Relaxed structures: GaAlP2

One point defect at a time was put into GaAlP2: Al vacancy; Ga-on-Al antisite; Al-on-P antisite (next to 3 Ga and 1 P). The perfect cell has 28 atoms. Its lattice was held, and the atoms relaxed.

GaAlP2 (R3m), relaxed in r2SCAN:
{"group": "R3m", "cell": {"a": 3.852, "c": 19.353}, "sites": [["Al", "3a", 0, 0, 0.5652], ["Ga", "3a", 0, 0, 0.4353], ["P", "3a", 0, 0, 0.057], ["P", "3a", 0, 0, 0.9425]]}

GaAlP2 (R3m), relaxed in r2SCAN+rVV10:
{"group": "R3m", "cell": {"a": 3.841, "c": 19.317}, "sites": [["Al", "3a", 0, 0, 0.435], ["Ga", "3a", 0, 0, 0.5647], ["P", "3a", 0, 0, 0.0574], ["P", "3a", 0, 0, 0.9429]]}

A neutral Al vacancy in GaAlP2 (R3m), 28-atom cell, relaxed in r2SCAN:
{"group": "R3", "cell": {"a": 10.191, "c": 19.353}, "sites": [["Al", "9b", 0.0476, 0.2458, 0.3782], ["Al", "9b", 0.1466, 0.7222, 0.7108], ["Ga", "3a", 0, 0, 0.5503], ["Ga", "9b", 0.04, 0.2351, 0.2481], ["Ga", "9b", 0.1498, 0.7137, 0.5805], ["P", "3a", 0, 0, 0.0877], ["P", "3a", 0, 0, 0.2015], ["P", "9b", 0.0452, 0.223, 0.75], ["P", "9b", 0.0483, 0.237, 0.8629], ["P", "9b", 0.1354, 0.7162, 0.2012], ["P", "9b", 0.1419, 0.7133, 0.0859]]}

A neutral Al vacancy in GaAlP2 (R3m), 28-atom cell, relaxed in PBE:
{"group": "R3", "cell": {"a": 10.275, "c": 19.488}, "sites": [["Al", "9b", 0.0471, 0.2461, 0.8073], ["Al", "9b", 0.1474, 0.7232, 0.1398], ["Ga", "3a", 0, 0, 0.9775], ["Ga", "9b", 0.0399, 0.2353, 0.677], ["Ga", "9b", 0.1503, 0.7141, 0.0093], ["P", "3a", 0, 0, 0.5163], ["P", "3a", 0, 0, 0.6301], ["P", "9b", 0.0447, 0.2212, 0.1784], ["P", "9b", 0.0486, 0.2372, 0.2913], ["P", "9b", 0.1348, 0.7161, 0.6292], ["P", "9b", 0.1412, 0.7129, 0.514]]}

A neutral Al vacancy in GaAlP2 (R3m), 28-atom cell, relaxed in r2SCAN+rVV10:
{"group": "R3", "cell": {"a": 10.162, "c": 19.317}, "sites": [["Al", "9b", 0.0478, 0.246, 0.3781], ["Al", "9b", 0.1466, 0.7225, 0.7108], ["Ga", "3a", 0, 0, 0.5514], ["Ga", "9b", 0.0395, 0.235, 0.248], ["Ga", "9b", 0.1498, 0.7135, 0.5805], ["P", "3a", 0, 0, 0.0877], ["P", "3a", 0, 0, 0.2016], ["P", "9b", 0.0447, 0.2209, 0.7495], ["P", "9b", 0.0481, 0.2366, 0.8626], ["P", "9b", 0.1352, 0.7162, 0.2015], ["P", "9b", 0.142, 0.7135, 0.0861]]}

A neutral Ga-on-Al antisite in GaAlP2 (R3m), 28-atom cell, relaxed in r2SCAN:
{"group": "R3", "cell": {"a": 10.191, "c": 19.353}, "sites": [["Al", "9b", 0.0478, 0.2386, 0.375], ["Al", "9b", 0.1428, 0.7145, 0.7083], ["Ga", "3a", 0, 0, 0.5775], ["Ga", "3a", 0, 0, 0.7053], ["Ga", "9b", 0.0468, 0.2378, 0.2449], ["Ga", "9b", 0.1432, 0.714, 0.5784], ["P", "3a", 0, 0, 0.0856], ["P", "3a", 0, 0, 0.2001], ["P", "9b", 0.0474, 0.2367, 0.7517], ["P", "9b", 0.0474, 0.2376, 0.8662], ["P", "9b", 0.1424, 0.7145, 0.2003], ["P", "9b", 0.1431, 0.7144, 0.0857]]}

A neutral Ga-on-Al antisite in GaAlP2 (R3m), 28-atom cell, relaxed in PBE:
{"group": "R3", "cell": {"a": 10.275, "c": 19.488}, "sites": [["Al", "9b", 0.0476, 0.2385, 0.8038], ["Al", "9b", 0.1429, 0.7144, 0.1371], ["Ga", "3a", 0, 0, 0.0056], ["Ga", "3a", 0, 0, 0.1338], ["Ga", "9b", 0.0468, 0.2378, 0.6737], ["Ga", "9b", 0.1433, 0.7141, 0.007], ["P", "3a", 0, 0, 0.5141], ["P", "3a", 0, 0, 0.6286], ["P", "9b", 0.0475, 0.2378, 0.2947], ["P", "9b", 0.0476, 0.2374, 0.1803], ["P", "9b", 0.1423, 0.7145, 0.6287], ["P", "9b", 0.1429, 0.7142, 0.5141]]}

A neutral Ga-on-Al antisite in GaAlP2 (R3m), 28-atom cell, relaxed in r2SCAN+rVV10:
{"group": "R3", "cell": {"a": 10.162, "c": 19.317}, "sites": [["Al", "9b", 0.0479, 0.2386, 0.3748], ["Al", "9b", 0.1427, 0.7145, 0.7082], ["Ga", "3a", 0, 0, 0.5776], ["Ga", "3a", 0, 0, 0.7052], ["Ga", "9b", 0.0467, 0.2378, 0.2449], ["Ga", "9b", 0.1432, 0.714, 0.5784], ["P", "3a", 0, 0, 0.0857], ["P", "3a", 0, 0, 0.2002], ["P", "9b", 0.0474, 0.2366, 0.7517], ["P", "9b", 0.0474, 0.2376, 0.8662], ["P", "9b", 0.1424, 0.7145, 0.2004], ["P", "9b", 0.1431, 0.7144, 0.0858]]}

A neutral Al-on-P antisite (next to 3 Ga and 1 P) in GaAlP2 (R3m), 28-atom cell, spin-polarized, relaxed in r2SCAN:
{"group": "R3", "cell": {"a": 10.191, "c": 19.353}, "sites": [["Al", "3a", 0, 0, 0.2794], ["Al", "3a", 0, 0, 0.7716], ["Al", "9b", 0.0495, 0.2416, 0.9473], ["Al", "9b", 0.1433, 0.7154, 0.2782], ["Ga", "3a", 0, 0, 0.1493], ["Ga", "9b", 0.0515, 0.2542, 0.8194], ["Ga", "9b", 0.1398, 0.7134, 0.1495], ["P", "3a", 0, 0, 0.6517], ["P", "9b", 0.0462, 0.2355, 0.4386], ["P", "9b", 0.0485, 0.2377, 0.3246], ["P", "9b", 0.1431, 0.7126, 0.7695], ["P", "9b", 0.1435, 0.7156, 0.6555]]}

A neutral Al-on-P antisite (next to 3 Ga and 1 P) in GaAlP2 (R3m), 28-atom cell, spin-polarized, relaxed in PBE (doubtful):
{"group": "R3", "cell": {"a": 10.275, "c": 19.488}, "sites": [["Al", "3a", 0, 0, 0.4228], ["Al", "3a", 0, 0, 0.9123], ["Al", "9b", 0.05, 0.2423, 0.0903], ["Al", "9b", 0.1427, 0.7159, 0.4212], ["Ga", "3a", 0, 0, 0.2925], ["Ga", "9b", 0.0501, 0.2494, 0.9622], ["Ga", "9b", 0.1396, 0.7149, 0.2926], ["P", "3a", 0, 0, 0.7929], ["P", "9b", 0.0473, 0.2362, 0.5818], ["P", "9b", 0.0483, 0.2375, 0.4681], ["P", "9b", 0.1438, 0.7152, 0.9119], ["P", "9b", 0.1442, 0.7162, 0.7983]]}

A neutral Al-on-P antisite (next to 3 Ga and 1 P) in GaAlP2 (R3m), 28-atom cell, spin-polarized, relaxed in r2SCAN+rVV10:
{"group": "R3", "cell": {"a": 10.162, "c": 19.317}, "sites": [["Al", "3a", 0, 0, 0.2793], ["Al", "3a", 0, 0, 0.772], ["Al", "9b", 0.0496, 0.2416, 0.9472], ["Al", "9b", 0.1434, 0.7155, 0.2781], ["Ga", "3a", 0, 0, 0.1493], ["Ga", "9b", 0.0517, 0.2545, 0.8194], ["Ga", "9b", 0.1398, 0.7134, 0.1495], ["P", "3a", 0, 0, 0.652], ["P", "9b", 0.0462, 0.2354, 0.4386], ["P", "9b", 0.0485, 0.2376, 0.3247], ["P", "9b", 0.143, 0.7125, 0.7695], ["P", "9b", 0.1435, 0.7157, 0.6554]]}
